Relaxed structures: LiEuPSe4

One point defect at a time was put into LiEuPSe4: P vacancy; Li-on-P antisite; Eu vacancy. The perfect cell has 28 atoms. Its lattice was held, and the atoms relaxed.

A neutral P vacancy in LiEuPSe4 (Ama2), 28-atom cell, spin-polarized, relaxed in PBEsol:
27
Lattice="0 0 -7.2174 -9.6428 0 0 0 9.7268 0" pbc="T T T"
Li -8.684 8.723 -7.193
Li -5.78 8.723 -7.193
P -7.232 2.058 -7.1
Se -2.411 0.175 -6.1
Se -7.232 4.021 -6.003
Se -7.232 0.359 -5.55
Se -2.411 6.459 -5.535
Se -9.421 6.914 -5.281
Se -5.044 6.914 -5.281
Se -4.268 2.891 -4.785
Se -0.554 2.891 -4.785
Li -8.944 4.927 -3.825
Li -5.52 4.927 -3.825
Eu -4.695 9.58 -3.818
Eu -0.126 9.58 -3.818
P -2.411 2.922 -3.559
Se -2.411 1.092 -2.307
Se -2.411 4.769 -2.311
Se -7.232 8.262 -2.332
Se -7.232 5.842 -2.014
Se -4.124 7.678 -1.403
Se -0.697 7.678 -1.403
Se -9.101 1.904 -1.045
Se -5.363 1.904 -1.045
Eu -4.72 4.887 -0.185
Eu -0.101 4.887 -0.185
P -2.411 8.025 -0.027

A neutral P vacancy in LiEuPSe4 (Ama2), 28-atom cell, spin-polarized, relaxed in r2SCAN:
27
Lattice="0 0 -7.4653 -9.8042 0 0 0 9.918 0" pbc="T T T"
Li -8.815 8.829 -7.427
Li -5.891 8.829 -7.427
P -7.353 2.125 -7.328
Se -2.451 0.149 -6.343
Se -7.353 4.058 -6.195
Se -7.353 0.381 -5.83
Se -2.451 6.624 -5.805
Se -9.589 7.046 -5.502
Se -5.117 7.046 -5.502
Se -4.307 2.984 -4.845
Se -0.595 2.984 -4.845
Li -9.115 5.083 -4.001
Li -5.591 5.083 -4.001
Eu -4.784 9.749 -3.989
Eu -0.118 9.749 -3.989
P -2.451 2.96 -3.629
Se -2.451 1.066 -2.487
Se -7.353 8.369 -2.361
Se -2.451 4.746 -2.297
Se -7.353 5.944 -2.165
Se -4.169 7.871 -1.392
Se -0.733 7.871 -1.392
Se -9.195 1.998 -1.036
Se -5.512 1.998 -1.036
Eu -4.841 4.987 -0.206
Eu -0.061 4.987 -0.206
P -2.451 8.211 -0.034

A neutral Li-on-P antisite in LiEuPSe4 (Ama2), 28-atom cell, spin-polarized, relaxed in PBEsol:
28
Lattice="0 0 -7.2174 -9.6428 0 0 0 9.7268 0" pbc="T T T"
P -2.411 7.96 -7.204
P -7.232 2.108 -7.098
Se -2.411 0.135 -6.114
Se -7.232 3.969 -5.839
Se -7.232 0.366 -5.632
Se -2.411 6.422 -5.423
Se -9.437 6.835 -5.181
Se -5.027 6.835 -5.181
Se -4.228 2.8 -4.814
Se -0.593 2.8 -4.814
Li -7.232 6.943 -3.814
Eu -4.727 9.624 -3.83
Eu -0.095 9.624 -3.83
Li -9.021 4.688 -3.695
Li -5.443 4.688 -3.695
P -2.411 2.86 -3.54
Se -7.232 8.935 -2.448
Se -2.411 1.04 -2.274
Se -2.411 4.712 -2.297
Se -7.232 5.295 -1.963
Se -4.15 7.624 -1.353
Se -0.671 7.624 -1.353
Se -9.152 1.977 -0.999
Se -5.312 1.977 -0.999
Li -8.713 9.142 -0.293
Li -5.752 9.142 -0.293
Eu -9.599 4.889 -0.189
Eu -4.865 4.889 -0.189

A neutral Li-on-P antisite in LiEuPSe4 (Ama2), 28-atom cell, spin-polarized, relaxed in r2SCAN:
28
Lattice="0 0 -7.4653 -9.8042 0 0 0 9.918 0" pbc="T T T"
P -2.451 8.111 -7.4
P -7.353 2.182 -7.316
Se -2.451 0.11 -6.361
Se -7.353 0.309 -6.054
Se -7.353 3.974 -5.987
Se -2.451 6.577 -5.6
Se -9.603 6.896 -5.282
Se -5.103 6.896 -5.282
Se -4.275 2.877 -4.846
Se -0.628 2.877 -4.846
Eu -4.816 9.781 -4.149
Eu -0.086 9.781 -4.149
Li -7.353 7.074 -3.874
Li -9.208 4.793 -3.733
Li -5.499 4.793 -3.733
P -2.451 2.838 -3.584
Se -7.353 9.192 -2.683
Se -2.451 0.905 -2.506
Se -2.451 4.613 -2.234
Se -7.353 5.428 -2.003
Se -4.197 7.766 -1.267
Se -0.706 7.766 -1.267
Se -9.239 2.127 -0.986
Se -5.467 2.127 -0.986
Li -8.837 9.479 -0.601
Li -5.869 9.479 -0.601
Eu -9.707 5.01 -0.133
Eu -4.999 5.01 -0.133

A neutral Eu vacancy in LiEuPSe4 (Ama2), 28-atom cell, spin-polarized, relaxed in PBEsol:
27
Lattice="0 0 -7.2174 -9.6428 0 0 0 9.7268 0" pbc="T T T"
Li 0 0 -6.57
Se -7.004 0.214 -6.062
Se -2.639 9.513 -6.062
Se -7.182 3.85 -5.928
Se -2.461 5.877 -5.928
Se -4.235 2.818 -4.892
Se -0.506 2.83 -4.893
Se -9.136 6.897 -4.893
Se -5.408 6.908 -4.892
Eu -4.821 0 -3.815
P -2.342 2.735 -3.679
P -7.301 6.992 -3.679
Li -4.821 4.863 -3.508
Li 0 4.863 -3.52
Se -2.335 0.889 -2.502
Se -7.308 8.838 -2.502
Se -2.395 4.534 -2.301
Se -7.248 5.193 -2.301
Se -5.392 2.178 -1.397
Se -4.251 7.549 -1.397
Se -9.112 2.016 -1.123
Se -0.531 7.711 -1.123
Li -4.821 0 -0.18
P -7.195 2.063 -0.054
Eu -4.821 4.863 -0.113
P -2.447 7.663 -0.054
Eu 0 4.863 -0.041

A neutral Eu vacancy in LiEuPSe4 (Ama2), 28-atom cell, spin-polarized, relaxed in r2SCAN:
27
Lattice="0 0 -7.4653 -9.8042 0 0 0 9.918 0" pbc="T T T"
Li 0 0 -6.901
Se -7.128 0.272 -6.293
Se -2.676 9.646 -6.293
Se -7.278 3.92 -6.199
Se -2.527 5.998 -6.199
Se -4.275 2.888 -5.008
Se -0.567 2.926 -5.008
Se -9.238 6.992 -5.008
Se -5.529 7.03 -5.008
Eu -4.902 0 -3.973
P -2.393 2.801 -3.799
P -7.411 7.117 -3.799
Li -4.902 4.959 -3.657
Li 0 4.959 -3.621
Se -2.374 0.922 -2.686
Se -7.43 8.996 -2.686
Se -2.445 4.566 -2.389
Se -7.359 5.352 -2.389
Se -5.518 2.207 -1.386
Se -4.287 7.711 -1.386
Se -9.221 2.091 -1.093
Se -0.584 7.827 -1.093
Li -4.902 0 -0.174
Eu -4.902 4.959 -0.152
P -7.303 2.112 -0.038
Eu 0 4.959 0
P -2.501 7.806 -0.038
